Crystal record: Mo2PtCo (P3m1)

This crystal was built from Mo2RuCo (P3m1; itself made from Ru by substitution) by replacing Ru by Pt.

Method
The geometry is from r2SCAN (VASP, 500 eV cutoff) under symmetry constraints. Single-point runs followed with LDA (GPAW). Values from PBEsol (VASP) and the machine-learned potential MACE-MPA-0 follow a separate relaxation.

Computing times, on virtual CPUs of a shared AMD EPYC server
Method | k-points | One run
r2SCAN (VASP) | 17×17×5 | not given
r2SCAN (GPAW) | 17×17×5 | 7.3 min on 8 CPUs
PBEsol (VASP) | 17×17×5 | not given
LDA (GPAW) | 17×17×5 | 7.9 min on 2 CPUs
LAK (VASP) | 17×17×5 | not given
MACE-MPA-0 | n/a | under 1 s on 1 CPU
One run is the wall time to compute the 4-atom cell from scratch, at fixed geometry with those k-points, plus any analysis of its bands, orbitals and charges, which differs between methods.

A machine-learned potential finds that this structure, once disturbed, distorts and gains at least 138 meV per atom. r2SCAN tends to overstate a metal's moments. The Fermi velocity is from interpolated bands, which at times puts it 10 to 20% too low. The density of states is a broadened average over interpolated bands, and can be 20% or more from the value at the Fermi level itself. Bulk Mo2PtCo was computed with parallel spins. At its relaxed geometry under PBEsol, the lower of two antiparallel starts ends within 15 meV per magnetic atom, so the true order is left open. That test may not hold for r2SCAN, which finds much larger moments.

Structure
The crystal is trigonal (P3m1). Its primitive cell in extended XYZ format, in Å:
4
Lattice="2.7443 0 0 -1.3722 2.3767 0 0 0 8.9273" pbc="T T T"
Co 1.372 0.792 7.801
Mo 1.372 0.792 3.288
Mo 0 1.584 5.733
Pt 0 1.584 1.032

Properties
Property | r2SCAN | PBEsol | MACE-MPA-0 | LDA
Formation energy (eV/atom) | 0.127 | 0.088 | 0.074 | n/a
Spin moment per atom (μB) | 0.38 | 0.16 | n/a | 0.18
Volume per atom (Å³) | 14.56 | 14.09 | 14.44 | n/a
Density of states at E_F (states/eV per atom) | 0.85 | 0.99 | n/a | 1.06
Mean Fermi velocity (10⁵ m/s) | 3.8 | 3.3 | n/a | 3.2

It has no band gap in r2SCAN, and the states at the Fermi level are mainly Mo d, Co d and Pt d.

Stability
At 0 K, MACE-MPA-0 finds it unstable against strain. In r2SCAN it is unstable against its elements.